Relaxed structures: NiGaSe2

Hydrostatic pressure was applied to NiGaSe2. The atoms and the lattice relaxed at each pressure.

NiGaSe2 (P-4m2), relaxed in PBEsol (VASP):
{"group": "P-4m2", "cell": {"a": 3.819, "c": 5.645}, "sites": [["Ga", "1a", 0, 0, 0], ["Ni", "1c", 0.5, 0.5, 0.5], ["Se", "2g", 0, 0.5, 0.2739]]}

NiGaSe2 (P-4m2), relaxed in mBEEF (VASP):
{"group": "P-4m2", "cell": {"a": 3.856, "c": 5.655}, "sites": [["Ga", "1a", 0, 0, 0], ["Ni", "1c", 0.5, 0.5, 0.5], ["Se", "2g", 0, 0.5, 0.2699]]}

NiGaSe2 (P-4m2), at 1.5 GPa, relaxed in r2SCAN (VASP):
{"group": "P-4m2", "cell": {"a": 3.804, "c": 5.651}, "sites": [["Ga", "1a", 0, 0, 0], ["Ni", "1c", 0.5, 0.5, 0.5], ["Se", "2g", 0, 0.5, 0.2698]]}

NiGaSe2 (P-4m2), at 1.5 GPa, relaxed in PBEsol (VASP):
{"group": "P-4m2", "cell": {"a": 3.79, "c": 5.624}, "sites": [["Ga", "1a", 0, 0, 0], ["Ni", "1c", 0.5, 0.5, 0.5], ["Se", "2g", 0, 0.5, 0.2734]]}

NiGaSe2 (P-4m2), at 1.5 GPa, relaxed in mBEEF (VASP):
{"group": "P-4m2", "cell": {"a": 3.824, "c": 5.638}, "sites": [["Ga", "1a", 0, 0, 0], ["Ni", "1c", 0.5, 0.5, 0.5], ["Se", "2g", 0, 0.5, 0.2698]]}

NiGaSe2 (P-4m2), at 3 GPa, relaxed in r2SCAN (VASP):
{"group": "P-4m2", "cell": {"a": 3.777, "c": 5.629}, "sites": [["Ga", "1a", 0, 0, 0], ["Ni", "1c", 0.5, 0.5, 0.5], ["Se", "2g", 0, 0.5, 0.2696]]}

NiGaSe2 (P-4m2), at 3 GPa, relaxed in PBEsol (VASP):
{"group": "P-4m2", "cell": {"a": 3.763, "c": 5.606}, "sites": [["Ga", "1a", 0, 0, 0], ["Ni", "1c", 0.5, 0.5, 0.5], ["Se", "2g", 0, 0.5, 0.2729]]}

NiGaSe2 (P-4m2), at 3 GPa, relaxed in mBEEF (VASP):
{"group": "P-4m2", "cell": {"a": 3.781, "c": 5.641}, "sites": [["Ga", "1a", 0, 0, 0], ["Ni", "1c", 0.5, 0.5, 0.5], ["Se", "2g", 0, 0.5, 0.2697]]}

NiGaSe2 (P-4m2), at 6 GPa, relaxed in r2SCAN (VASP):
{"group": "P-4m2", "cell": {"a": 3.731, "c": 5.594}, "sites": [["Ga", "1a", 0, 0, 0], ["Ni", "1c", 0.5, 0.5, 0.5], ["Se", "2g", 0, 0.5, 0.2693]]}

NiGaSe2 (P-4m2), at 6 GPa, relaxed in PBEsol (VASP):
{"group": "P-4m2", "cell": {"a": 3.713, "c": 5.581}, "sites": [["Ga", "1a", 0, 0, 0], ["Ni", "1c", 0.5, 0.5, 0.5], ["Se", "2g", 0, 0.5, 0.272]]}

NiGaSe2 (P-4m2), at 6 GPa, relaxed in mBEEF (VASP):
{"group": "P-4m2", "cell": {"a": 3.722, "c": 5.617}, "sites": [["Ga", "1a", 0, 0, 0], ["Ni", "1c", 0.5, 0.5, 0.5], ["Se", "2g", 0, 0.5, 0.2695]]}
